Relaxed structures: Ti3O2

Films of Ti3O2 with (10-11) faces were cut to different thicknesses. Each has the bulk's composition, and bare surfaces. The in-plane lattice was held at the bulk's, and all atoms relaxed.

Ti3O2 (R-3c), relaxed in PBEsol (VASP):
{"group": "R-3c", "cell": {"a": 5.062, "c": 14.732}, "sites": [["O", "12c", 0, 0, 0.1622], ["Ti", "18e", 0, 0.3294, 0.75]]}

The (10-11) surface of Ti3O2 (R-3c), 4.2 Å film, relaxed in PBEsol (VASP):
10
Lattice="5.7145 0 0 -2.2421 4.5385 0 0 0 16.5344" pbc="T T F"
Ti 2.454 2.282 6.775
O 2.529 4.198 6.783
Ti -0.411 1.465 7.326
O 1.525 0.688 7.498
Ti 0.912 4.195 8.055
Ti 3.791 3.775 8.479
O -0.294 2.743 9.037
Ti 1.642 1.966 9.208
Ti 4.49 1.148 9.759
O 2.174 3.772 9.751

The (10-11) surface of Ti3O2 (R-3c), 6.3 Å film, relaxed in PBEsol (VASP):
15
Lattice="5.7145 0 0 -2.2421 4.5385 0 0 0 18.6353" pbc="T T F"
Ti 2.491 2.288 6.711
O 2.619 4.178 6.825
Ti -0.403 1.482 7.329
O 1.516 0.724 7.488
Ti 0.94 4.238 7.973
Ti 3.792 3.75 8.559
O -0.19 2.734 8.889
Ti 1.658 1.791 9.318
O 2.032 3.832 9.747
Ti 4.52 1.287 10.077
Ti 0.15 3.848 10.662
O 2.591 1.255 11.148
Ti 3.155 3.24 11.306
O -0.822 2.478 11.81
Ti 0.757 1.432 11.924

The (10-11) surface of Ti3O2 (R-3c), 8.4 Å film, relaxed in PBEsol (VASP):
20
Lattice="5.7145 0 0 -2.2421 4.5385 0 0 0 20.7362" pbc="T T F"
Ti 2.483 2.296 6.714
O 2.596 4.197 6.821
Ti -0.375 1.494 7.342
O 1.526 0.717 7.481
Ti 0.933 4.222 7.985
Ti 3.791 3.761 8.54
O -0.18 2.753 8.929
Ti 1.669 1.792 9.314
O 2.045 3.831 9.721
Ti 4.539 1.306 9.997
Ti 0.164 3.84 10.74
O 2.658 1.315 11.015
Ti 3.034 3.355 11.423
O -0.831 2.394 11.807
Ti 0.912 1.386 12.196
Ti 3.77 0.924 12.751
O 3.177 4.429 13.255
Ti -0.637 3.652 13.394
O 2.107 0.95 13.916
Ti 2.22 2.85 14.022
